Relaxed structures: B8N5P3

In B8N5P3, every B atom was replaced by Al or Ga. Each began in the structure of B8N5P3, and the atoms and the lattice relaxed within its symmetry.

B8N5P3 (P3m1), unstable to distortion according to a learned potential, relaxed in PBE+D3(BJ) (VASP):
{"group": "P3m1", "cell": {"a": 2.556, "c": 29.128}, "sites": [["B", "1b", "1/3", "2/3", 0.1064], ["B", "1b", "1/3", "2/3", 0.1627], ["B", "1b", "1/3", "2/3", 0.3235], ["B", "1b", "1/3", "2/3", 0.4379], ["B", "1b", "1/3", "2/3", 0.5525], ["B", "1b", "1/3", "2/3", 0.6673], ["B", "1b", "1/3", "2/3", 0.778], ["B", "1b", "1/3", "2/3", 0.9462], ["N", "1a", 0, 0, 0.3235], ["N", "1a", 0, 0, 0.5524], ["N", "1c", "2/3", "1/3", 0.4378], ["N", "1c", "2/3", "1/3", 0.6668], ["N", "1c", "2/3", "1/3", 0.9464], ["P", "1a", 0, 0, 0.063], ["P", "1a", 0, 0, 0.8295], ["P", "1c", "2/3", "1/3", 0.2061]]}

Al8N5P3 (P3m1), unstable to distortion according to a learned potential, relaxed in r2SCAN+D3(BJ) (VASP):
{"group": "P3m1", "cell": {"a": 3.113, "c": 31.615}, "sites": [["Al", "1b", "1/3", "2/3", 0.0902], ["Al", "1b", "1/3", "2/3", 0.1717], ["Al", "1b", "1/3", "2/3", 0.325], ["Al", "1b", "1/3", "2/3", 0.4407], ["Al", "1b", "1/3", "2/3", 0.5564], ["Al", "1b", "1/3", "2/3", 0.6727], ["Al", "1b", "1/3", "2/3", 0.7804], ["Al", "1b", "1/3", "2/3", 0.9364], ["N", "1a", 0, 0, 0.3258], ["N", "1a", 0, 0, 0.5569], ["N", "1c", "2/3", "1/3", 0.4413], ["N", "1c", "2/3", "1/3", 0.6717], ["N", "1c", "2/3", "1/3", 0.9365], ["P", "1a", 0, 0, 0.0412], ["P", "1a", 0, 0, 0.8322], ["P", "1c", "2/3", "1/3", 0.2208]]}

Al8N5P3 (P3m1), unstable to distortion according to a learned potential, relaxed in PBE+D3(BJ) (VASP):
{"group": "P3m1", "cell": {"a": 3.127, "c": 30.072}, "sites": [["Al", "1b", "1/3", "2/3", 0.0862], ["Al", "1b", "1/3", "2/3", 0.1716], ["Al", "1b", "1/3", "2/3", 0.3259], ["Al", "1b", "1/3", "2/3", 0.443], ["Al", "1b", "1/3", "2/3", 0.5598], ["Al", "1b", "1/3", "2/3", 0.6778], ["Al", "1b", "1/3", "2/3", 0.7772], ["Al", "1b", "1/3", "2/3", 0.9313], ["N", "1a", 0, 0, 0.3275], ["N", "1a", 0, 0, 0.5605], ["N", "1c", "2/3", "1/3", 0.4437], ["N", "1c", "2/3", "1/3", 0.6748], ["N", "1c", "2/3", "1/3", 0.9314], ["P", "1a", 0, 0, 0.0338], ["P", "1a", 0, 0, 0.8313], ["P", "1c", "2/3", "1/3", 0.224]]}

Ga8N5P3 (P3m1), unstable to distortion according to a learned potential, relaxed in r2SCAN+D3(BJ) (VASP):
{"group": "P3m1", "cell": {"a": 3.222, "c": 29.467}, "sites": [["Ga", "1b", "1/3", "2/3", 0.0844], ["Ga", "1b", "1/3", "2/3", 0.1667], ["Ga", "1b", "1/3", "2/3", 0.3288], ["Ga", "1b", "1/3", "2/3", 0.4473], ["Ga", "1b", "1/3", "2/3", 0.5666], ["Ga", "1b", "1/3", "2/3", 0.6859], ["Ga", "1b", "1/3", "2/3", 0.7752], ["Ga", "1b", "1/3", "2/3", 0.9242], ["N", "1a", 0, 0, 0.3299], ["N", "1a", 0, 0, 0.5674], ["N", "1c", "2/3", "1/3", 0.4483], ["N", "1c", "2/3", "1/3", 0.6788], ["N", "1c", "2/3", "1/3", 0.9233], ["P", "1a", 0, 0, 0.034], ["P", "1a", 0, 0, 0.8221], ["P", "1c", "2/3", "1/3", 0.2174]]}

Ga8N5P3 (P3m1), unstable to distortion according to a learned potential, relaxed in PBE+D3(BJ) (VASP):
{"group": "P3m1", "cell": {"a": 3.229, "c": 29.154}, "sites": [["Ga", "1b", "1/3", "2/3", 0.083], ["Ga", "1b", "1/3", "2/3", 0.1668], ["Ga", "1b", "1/3", "2/3", 0.3272], ["Ga", "1b", "1/3", "2/3", 0.4469], ["Ga", "1b", "1/3", "2/3", 0.5659], ["Ga", "1b", "1/3", "2/3", 0.6858], ["Ga", "1b", "1/3", "2/3", 0.7765], ["Ga", "1b", "1/3", "2/3", 0.9255], ["N", "1a", 0, 0, 0.3286], ["N", "1a", 0, 0, 0.5665], ["N", "1c", "2/3", "1/3", 0.4477], ["N", "1c", "2/3", "1/3", 0.6784], ["N", "1c", "2/3", "1/3", 0.9248], ["P", "1a", 0, 0, 0.0311], ["P", "1a", 0, 0, 0.8263], ["P", "1c", "2/3", "1/3", 0.219]]}
